Relaxed structures: WTi2VO8

In WTi2VO8, every O atom was replaced by S or Se. Each began in the structure of WTi2VO8, and the atoms and the lattice relaxed within its symmetry.

WTi2VO8 (Cmm2), spin-polarized, relaxed in PBEsol (VASP):
{"group": "Cmm2", "cell": {"a": 6.528, "b": 6.611, "c": 5.83}, "sites": [["O", "4d", 0.2007, 0, 0.2493], ["O", "4d", 0.2021, 0, 0.7486], ["O", "4e", 0, 0.2969, 0.5066], ["O", "4e", 0, 0.3, 0.9953], ["Ti", "2a", 0, 0, 0.0103], ["Ti", "2b", 0, 0.5, 0.2498], ["V", "2a", 0, 0, 0.4947], ["W", "2b", 0, 0.5, 0.7454]]}

WTi2VO8 (Cmm2), spin-polarized, relaxed in LDA (SIESTA) (doubtful):
{"group": "Cmm2", "cell": {"a": 6.472, "b": 6.55, "c": 5.776}, "sites": [["O", "4d", 0.2003, 0, 0.2512], ["O", "4d", 0.2012, 0, 0.7474], ["O", "4e", 0, 0.2957, 0.5062], ["O", "4e", 0, 0.2994, 0.9953], ["Ti", "2a", 0, 0, 0.0094], ["Ti", "2b", 0, 0.5, 0.2505], ["V", "2a", 0, 0, 0.4945], ["W", "2b", 0, 0.5, 0.7454]]}

WTi2VS8 (Cmm2), relaxed in PBEsol (VASP):
{"group": "Cmm2", "cell": {"a": 8.156, "b": 8.228, "c": 6.487}, "sites": [["S", "4d", 0.2016, 0, 0.2561], ["S", "4d", 0.2038, 0, 0.7436], ["S", "4e", 0, 0.2909, 0.5002], ["S", "4e", 0, 0.2963, 0.9994], ["Ti", "2a", 0, 0, 0.002], ["Ti", "2b", 0, 0.5, 0.255], ["V", "2a", 0, 0, 0.5003], ["W", "2b", 0, 0.5, 0.7442]]}

WTi2VS8 (Cmm2), relaxed in LDA (SIESTA):
{"group": "Cmm2", "cell": {"a": 8.091, "b": 8.156, "c": 6.443}, "sites": [["S", "4d", 0.2023, 0, 0.256], ["S", "4d", 0.204, 0, 0.744], ["S", "4e", 0, 0.2902, 0.4997], ["S", "4e", 0, 0.2955, 0.9997], ["Ti", "2a", 0, 0, 0.0017], ["Ti", "2b", 0, 0.5, 0.255], ["V", "2a", 0, 0, 0.5004], ["W", "2b", 0, 0.5, 0.7443]]}

WTi2VSe8 (Cmm2), spin-polarized, unstable to distortion according to a learned potential, relaxed in PBEsol (VASP):
{"group": "Cmm2", "cell": {"a": 8.604, "b": 8.673, "c": 6.788}, "sites": [["Se", "4d", 0.2033, 0, 0.2542], ["Se", "4d", 0.2052, 0, 0.7456], ["Se", "4e", 0, 0.2889, 0.4992], ["Se", "4e", 0, 0.2958, 0.0002], ["Ti", "2a", 0, 0, 0.0003], ["Ti", "2b", 0, 0.5, 0.258], ["V", "2a", 0, 0, 0.5014], ["W", "2b", 0, 0.5, 0.7421]]}

WTi2VSe8 (Cmm2), spin-polarized, unstable to distortion according to a learned potential, relaxed in LDA (SIESTA):
{"group": "Cmm2", "cell": {"a": 8.543, "b": 8.613, "c": 6.76}, "sites": [["Se", "4d", 0.2039, 0, 0.2542], ["Se", "4d", 0.2049, 0, 0.7454], ["Se", "4e", 0, 0.2881, 0.4986], ["Se", "4e", 0, 0.295, 0.0008], ["Ti", "2a", 0, 0, 0.0009], ["Ti", "2b", 0, 0.5, 0.2582], ["V", "2a", 0, 0, 0.5008], ["W", "2b", 0, 0.5, 0.7422]]}
